Relaxed structures: Ca3WO6

In Ca3WO6, a fraction x of the Ca atoms was replaced by Mg. Every composition used one cell of 20 atoms with 6 of these sites, and the atoms and the lattice relaxed.

CaMg2WO6 (P21/c), relaxed in PBEsol (VASP):
{"group": "P2_1/c", "cell": {"a": 5.323, "b": 5.489, "c": 9.476, "beta": 124.13}, "sites": [["Ca", "2b", 0.5, 0, 0], ["Mg", "4e", 0.2978, 0.0272, 0.2796], ["O", "4e", 0.0224, 0.2093, 0.8933], ["O", "4e", 0.2801, 0.646, 0.962], ["O", "4e", 0.3459, 0.1237, 0.7191], ["W", "2c", 0, 0, 0.5]]}

CaMg5W2O12 (P-1), relaxed in PBEsol (VASP):
{"group": "P-1", "cell": {"a": 5.219, "b": 5.376, "c": 7.748, "alpha": 92.54, "beta": 90.38, "gamma": 91.45}, "sites": [["Ca", "1d", 0.5, 0, 0], ["Mg", "1g", 0, 0.5, 0.5], ["Mg", "2i", 0.0037, 0.9504, 0.7172], ["Mg", "2i", 0.4894, 0.4693, 0.7514], ["O", "2i", 0.1244, 0.811, 0.0984], ["O", "2i", 0.1308, 0.5952, 0.7678], ["O", "2i", 0.1816, 0.8221, 0.4574], ["O", "2i", 0.3152, 0.359, 0.0576], ["O", "2i", 0.3348, 0.2922, 0.4147], ["O", "2i", 0.3776, 0.1007, 0.7251], ["W", "1c", 0, 0.5, 0], ["W", "1f", 0.5, 0, 0.5]]}
